Relaxed structures: BaPbBr

Superlattices of BaPbBr and SrPbBr were built with (0001) interfaces. Each has n planes of Ba and then n of Sr, and n was varied. Indices refer to the conventional cell of the ordered crystal (R-3m). Each stands free: its atoms and lattice relaxed, so the two kinds of layer share one in-plane lattice. The two pure crystals are given unstrained, in the same structure.

BaPbBr (R-3m), relaxed in PBEsol (Quantum ESPRESSO):
{"group": "R-3m", "cell": {"a": 5.006, "c": 30.307}, "sites": [["Ba", "6c", 0, 0, 0.0869], ["Br", "6c", 0, 0, 0.2023], ["Pb", "6c", 0, 0, 0.3534]]}

BaPbBr (R-3m), relaxed in r2SCAN (VASP):
{"group": "R-3m", "cell": {"a": 5.05, "c": 31.14}, "sites": [["Ba", "6c", 0, 0, 0.0867], ["Br", "6c", 0, 0, 0.2026], ["Pb", "6c", 0, 0, 0.3532]]}

BaSrPb2Br2 (R3m), 1 + 1 superlattice, relaxed in r2SCAN (VASP):
{"group": "R3m", "cell": {"a": 4.946, "c": 30.996}, "sites": [["Ba", "3a", 0, 0, 0.915], ["Br", "3a", 0, 0, 0.1997], ["Br", "3a", 0, 0, 0.7926], ["Pb", "3a", 0, 0, 0.3563], ["Pb", "3a", 0, 0, 0.6482], ["Sr", "3a", 0, 0, 0.0883]]}

BaSrPb2Br2 (R-3m), 2 + 2 superlattice, relaxed in r2SCAN (VASP):
{"group": "R-3m", "cell": {"a": 4.946, "c": 62.044}, "sites": [["Ba", "6c", 0, 0, 0.291], ["Br", "6c", 0, 0, 0.1487], ["Br", "6c", 0, 0, 0.3523], ["Pb", "6c", 0, 0, 0.0762], ["Pb", "6c", 0, 0, 0.4302], ["Sr", "6c", 0, 0, 0.2045]]}

SrPbBr (R-3m), relaxed in r2SCAN (VASP) (doubtful: it relaxed to a cell whose proportions differ from the given one's by over 8%):
{"group": "R-3m", "cell": {"a": 4.752, "c": 32.875}, "sites": [["Br", "6c", 0, 0, 0.2079], ["Pb", "6c", 0, 0, 0.354], ["Sr", "6c", 0, 0, 0.0826]]}
